Monoclinic LaYCo4Cu4As4 from first principles

This crystal was built from YCo2Au2As2 (Pm; itself made from YNi4As2 by substitution) by replacing 50% of the Y by La in an ordered pattern, then replacing Au by Cu.

Our DFT code relaxed the cell in PBEsol, with our DFT code's soft PAW datasets, plane waves to 420 eV, Gaussian smearing of 0.1 eV. That geometry also served for r2SCAN (our DFT code) and PBE (GPAW).

Computing times, on virtual CPUs of a shared Intel Xeon (Granite Rapids) server
Method | k-points | One run
PBEsol (our DFT code) | 4×9×4 | 3 min on 16 CPUs
PBE (GPAW) | 4×9×4 | not given
r2SCAN (our DFT code) | 4×9×4 | 4.6 min on 8 CPUs
One run is the wall time to compute the 14-atom cell from scratch, at fixed geometry with those k-points, plus any analysis of its bands, orbitals and charges, which differs between methods.

The density of states is a broadened average over interpolated bands, and can be 20% or more from the value at the Fermi level itself. The spins were started parallel, and another order may lie lower.

The crystal is monoclinic (Pm). Its primitive cell in POSCAR format:
LaYCo4Cu4As4
1.0
-0.4428 0 7.3911
0 3.7612 0
-7.2472 0 -0.364
Co As La Y Cu
4 4 1 1 4
Direct
0.5888 0.5 0.1502
0.1525 0.5 0.5935
0.8454 0.5 0.4077
0.6644 0 0.9129
0.7257 0.5 0.7268
0.2794 0.5 0.2832
0.2034 0 0.7816
0.7765 0 0.2123
0.5016 0 0.5035
0.9967 0.5 0.0036
0.4161 0.5 0.8507
0.0818 0 0.3482
0.912 0 0.6449
0.3557 0 0.0807

Property | Method and value
Formation energy (eV/atom) | PBEsol gives −0.435
Spin moment per atom (μB) | PBEsol gives 0.13, r2SCAN gives 0.39, PBE gives 0.19
Volume per atom (Å³) | PBEsol gives 14.43
Density of states within 0.4 eV of E_F (states/eV per atom) | PBEsol gives 0.80, r2SCAN gives 0.47, PBE gives 0.78

It has no band gap in PBEsol, and the states at the Fermi level are mainly Co d. The machine-learned potential SevenNet-l3i5 has no result, as it relaxes the parent to another structure.